Crystal record: CdSn2ZnTe4 (Cm)

This crystal was modelled from CdHg2ZnTe4 (Cm; itself made from ZnTe by substitution) by replacing Hg by Sn.

How was it computed?
The geometry is from r2SCAN (VASP, 450 eV cutoff) under symmetry constraints. Single-point runs followed with the hybrid HSE03 (VASP). Values from PBEsol (VASP) follow a separate relaxation.

Computing times, on virtual CPUs of a shared Intel Xeon server
Method | k-points | One run
r2SCAN (VASP) | 6×6×6 | 5.1 min on 8 CPUs
PBEsol (VASP) | 6×6×6 | 4.2 min on 2 CPUs
LAK (VASP) | 6×6×6 | 18 min on 2 CPUs
HSE03 (VASP) | 3×3×3 | 3.6 min on 6 CPUs
One run is the wall time to compute the 8-atom cell from scratch, at fixed geometry with those k-points, plus any analysis of its bands, orbitals and charges, which differs between methods.

The cell's proportions changed by 32% as it relaxed. A machine-learned potential finds that this structure, once disturbed, distorts and gains at least 20 meV per atom. Spin-orbit coupling is left out of the properties listed below, though the crystal holds Te.

Where are the atoms?
The crystal is monoclinic (Cm). Its primitive cell in POSCAR format:
CdSn2ZnTe4
1.0
0 4.4239 0
-4.4464 0 8.5234
8.3088 -2.212 -1.0499
Zn Cd Te Sn
1 1 4 2
Direct
0.7613 0.0921 0.5227
0.5026 0.1529 0.0052
0.1937 0.9092 0.3873
0.9527 0.267 0.9053
0.7128 0.3264 0.4256
0.4298 0.8015 0.8597
0.982 0.6598 0.964
0.215 0.5411 0.4301

What is known of its stability?
At 0 K, the machine-learned potential MACE-MPA-0 finds almost no stiffness against one strain.

What does the calculation predict?
Property | r2SCAN | HSE03 | PBEsol
Band gap (eV) | 0.60 | 0.78 | 0.20
Formation energy (eV/atom) | −0.294 | n/a | −0.194
Volume per atom (Å³) | 36.58 | n/a | 34.84
Harmonic-mean electron mass (m_e) | 0.589 | n/a | n/a
Harmonic-mean hole mass (m_e) | 0.40 | n/a | n/a

In r2SCAN the gap is indirect; the valence edge is mainly Te p and Sn s.